Crystal record: Ba2Sc2S5 (Ima2)

Ba2Sc2S5 was derived from Ba2Lu2O5 (Ima2) by replacing O by S, then replacing Lu by Sc.

Method
PBEsol: plane-wave DFT (VASP), gave the structure
HSE06: hybrid DFT (VASP), at the PBEsol geometry
PET-OMAD-S: machine-learned potential, relaxed for itself
B3LYP: hybrid DFT (VASP), at the PBEsol geometry

Computing times, on virtual CPUs of a shared AMD EPYC server
Method | k-points | One run
PBEsol (VASP) | 3×3×3 | 4.5 min on 4 CPUs
B3LYP (VASP) | 2×2×2 | 8 min on 16 CPUs
HSE06 (VASP) | 2×2×2 | 10 min on 16 CPUs
PET-OMAD-S | n/a | under 1 s on 1 CPU
One run is the wall time to compute the 18-atom cell from scratch, at fixed geometry with those k-points, plus any analysis of its bands, orbitals and charges, which differs between methods.

The formation energy's elemental references include the S8 molecule. B3LYP is a global hybrid with parameters that were fitted to molecules.

Structure
data_Ba2Sc2S5
_symmetry_space_group_name_H-M 'Ima2'
_symmetry_Int_Tables_number 46
_cell_length_a 19.363
_cell_length_b 7.202
_cell_length_c 6.855
_cell_angle_alpha 90
_cell_angle_beta 90
_cell_angle_gamma 90
loop_
_atom_site_label
_atom_site_fract_x
_atom_site_fract_y
_atom_site_fract_z
S1 0.25 0.1125 0.1026
S2 0.0098 0.2476 0.262
S3 0.1368 0.5486 0.0244
Ba1 0.6036 0.0235 0.0111
Sc1 0 0 0.5142
Sc2 0.25 0.0777 0.4591

Ba has 8 S at 3.06 to 3.58 Å.

Stability
At 0 K, PET-OMAD-S finds no imaginary vibration in a supercell of 72 atoms.

Properties
Property | Method and value
Band gap (eV) | PBEsol gives 1.39, HSE06 gives 2.49, B3LYP gives 2.91
Formation energy (eV/atom) | PBEsol gives −2.031, PET-OMAD-S gives −2.025
Volume per atom (Å³) | PBEsol gives 26.56, PET-OMAD-S gives 26.60
Bulk modulus (GPa) | PET-OMAD-S gives 52
Harmonic-mean electron mass (m_e) | PBEsol gives 0.391
Harmonic-mean hole mass (m_e) | PBEsol gives 0.47

In PBEsol the gap is direct; the valence edge is mainly S p; the conduction edge is mainly Sc d.